Relaxed structures: Ba2LaTaO6

In Ba2LaTaO6, one Ta atom in 4 was replaced by Na, Sc or Pb. All runs used one cell of 40 atoms, in which the atoms and the lattice relaxed.

Na substituting for Ta in Ba2LaTaO6 (R-3), 1 in 4, spin-polarized, relaxed in r2SCAN:
{"group": "R-3", "cell": {"a": 12.408, "c": 14.82}, "sites": [["Ba", "6c", 0, 0, 0.2603], ["Ba", "18f", 0.0025, 0.5017, 0.7492], ["La", "3a", 0, 0, 0], ["La", "9e", 0, 0.5, 0], ["Na", "3b", 0, 0, 0.5], ["O", "18f", 0.013, 0.2895, 0.7628], ["O", "18f", 0.0245, 0.7961, 0.7509], ["O", "18f", 0.0492, 0.8778, 0.4148], ["O", "18f", 0.067, 0.1848, 0.9125], ["Ta", "9d", 0, 0.5, 0.5]]}

Na substituting for Ta in Ba2LaTaO6 (R-3), 1 in 4, spin-polarized, relaxed in PBEsol (doubtful):
{"group": "R-3", "cell": {"a": 12.321, "c": 14.692}, "sites": [["Ba", "6c", 0, 0, 0.2624], ["Ba", "18f", 0.0033, 0.502, 0.7493], ["La", "3a", 0, 0, 0], ["La", "9e", 0, 0.5, 0], ["Na", "3b", 0, 0, 0.5], ["O", "18f", 0.0113, 0.29, 0.7634], ["O", "18f", 0.0245, 0.7978, 0.7497], ["O", "18f", 0.0456, 0.8746, 0.4146], ["O", "18f", 0.0663, 0.1846, 0.9133], ["Ta", "9d", 0, 0.5, 0.5]]}

Sc substituting for Ta in Ba2LaTaO6 (R-3), 1 in 4, spin-polarized, relaxed in r2SCAN:
{"group": "R-3", "cell": {"a": 12.345, "c": 14.809}, "sites": [["Ba", "6c", 0, 0, 0.2549], ["Ba", "18f", 0.0017, 0.501, 0.7478], ["La", "3a", 0, 0, 0], ["La", "9e", 0, 0.5, 0], ["O", "18f", 0.0153, 0.2884, 0.7581], ["O", "18f", 0.0194, 0.7904, 0.7539], ["O", "18f", 0.0442, 0.888, 0.4189], ["O", "18f", 0.0642, 0.1841, 0.9116], ["Sc", "3b", 0, 0, 0.5], ["Ta", "9d", 0, 0.5, 0.5]]}

Sc substituting for Ta in Ba2LaTaO6 (R-3), 1 in 4, spin-polarized, relaxed in PBEsol:
{"group": "R-3", "cell": {"a": 12.27, "c": 14.65}, "sites": [["Ba", "6c", 0, 0, 0.2562], ["Ba", "18f", 0.0003, 0.4999, 0.2529], ["La", "3a", 0, 0, 0], ["La", "9e", 0, 0.5, 0], ["O", "18f", 0.0169, 0.2917, 0.7557], ["O", "18f", 0.0183, 0.7922, 0.7542], ["O", "18f", 0.044, 0.8878, 0.4182], ["O", "18f", 0.0599, 0.1841, 0.9122], ["Sc", "3b", 0, 0, 0.5], ["Ta", "9d", 0, 0.5, 0.5]]}

Pb substituting for Ta in Ba2LaTaO6 (R-3), 1 in 4, spin-polarized, relaxed in r2SCAN:
{"group": "R-3", "cell": {"a": 12.369, "c": 14.883}, "sites": [["Ba", "6c", 0, 0, 0.2514], ["Ba", "18f", 0.0047, 0.5015, 0.7472], ["La", "3a", 0, 0, 0], ["La", "9e", 0, 0.5, 0], ["O", "18f", 0.0144, 0.2876, 0.7594], ["O", "18f", 0.0204, 0.7907, 0.7534], ["O", "18f", 0.0449, 0.8858, 0.4178], ["O", "18f", 0.066, 0.1835, 0.9115], ["Pb", "3b", 0, 0, 0.5], ["Ta", "9d", 0, 0.5, 0.5]]}

Pb substituting for Ta in Ba2LaTaO6 (R-3), 1 in 4, spin-polarized, relaxed in PBEsol:
{"group": "R-3", "cell": {"a": 12.302, "c": 14.735}, "sites": [["Ba", "6c", 0, 0, 0.2519], ["Ba", "18f", 0.004, 0.5012, 0.7461], ["La", "3a", 0, 0, 0], ["La", "9e", 0, 0.5, 0], ["O", "18f", 0.0157, 0.2908, 0.7574], ["O", "18f", 0.0196, 0.7927, 0.7536], ["O", "18f", 0.0437, 0.884, 0.4167], ["O", "18f", 0.062, 0.1834, 0.9121], ["Pb", "3b", 0, 0, 0.5], ["Ta", "9d", 0, 0.5, 0.5]]}
